Relaxed structures: AlN

In AlN, one Al atom in 18 was replaced by Mg or Sn. All runs used one cell of 36 atoms, in which the atoms and the lattice relaxed.

Mg substituting for Al in AlN (P63mc), 1 in 18, spin-polarized, relaxed in PBE (VASP):
{"group": "R3m", "cell": {"a": 9.446, "c": 15.05}, "sites": [["Al", "3a", 0, 0, 0.6093], ["Al", "3a", 0, 0, 0.9446], ["Al", "9b", 0.1093, 0.5547, 0.1113], ["Al", "9b", 0.1094, 0.5547, 0.7772], ["Al", "9b", 0.1109, 0.2218, 0.7771], ["Al", "18c", 0.0002, 0.3341, 0.2771], ["Mg", "3a", 0, 0, 0.275], ["N", "3a", 0, 0, 0.0726], ["N", "3a", 0, 0, 0.4146], ["N", "3a", 0, 0, 0.7377], ["N", "9b", 0.0952, 0.5476, 0.9024], ["N", "9b", 0.1099, 0.555, 0.239], ["N", "9b", 0.1109, 0.2218, 0.905], ["N", "18c", 0, 0.3326, 0.7379]]}

Sn substituting for Al in AlN (P63mc), 1 in 18, spin-polarized, relaxed in PBE (VASP):
{"group": "R3m", "cell": {"a": 9.463, "c": 15.283}, "sites": [["Al", "3a", 0, 0, 0.2756], ["Al", "3a", 0, 0, 0.61], ["Al", "9b", 0.1066, 0.5533, 0.4402], ["Al", "9b", 0.1071, 0.5536, 0.7829], ["Al", "9b", 0.1109, 0.2217, 0.4432], ["Al", "18c", 0.0002, 0.336, 0.9445], ["N", "3a", 0, 0, 0.0936], ["N", "3a", 0, 0, 0.4039], ["N", "3a", 0, 0, 0.7375], ["N", "9b", 0.0879, 0.5439, 0.5639], ["N", "9b", 0.1077, 0.5539, 0.9075], ["N", "9b", 0.1106, 0.5553, 0.2374], ["N", "18c", 0.0022, 0.3335, 0.07], ["Sn", "3a", 0, 0, 0.9472]]}
